Relaxed structures: MgZnGe2O6

In MgZnGe2O6, every Ge atom was replaced by Si, Sn or Hf. Each began in the structure of MgZnGe2O6, and the atoms and the lattice relaxed within its symmetry.

MgZnHf2O6 (R3), relaxed in PBEsol:
{"group": "R3", "cell": {"a": 5.311, "c": 14.053}, "sites": [["Hf", "3a", 0, 0, 0.1438], ["Hf", "3a", 0, 0, 0.8543], ["Mg", "3a", 0, 0, 0.356], ["O", "9b", 0.0036, 0.6991, 0.7531], ["O", "9b", 0.038, 0.3638, 0.9162], ["Zn", "3a", 0, 0, 0.638]]}

MgZnHf2O6 (R3), held on the lattice of MgZnGe2O6, relaxed in PBEsol:
{"group": "R3", "cell": {"a": 4.969, "c": 13.83}, "sites": [["Hf", "3a", 0, 0, 0.1414], ["Hf", "3a", 0, 0, 0.8606], ["Mg", "3a", 0, 0, 0.6497], ["O", "9b", 0.0142, 0.7043, 0.2484], ["O", "9b", 0.0384, 0.3675, 0.4161], ["Zn", "3a", 0, 0, 0.3548]]}
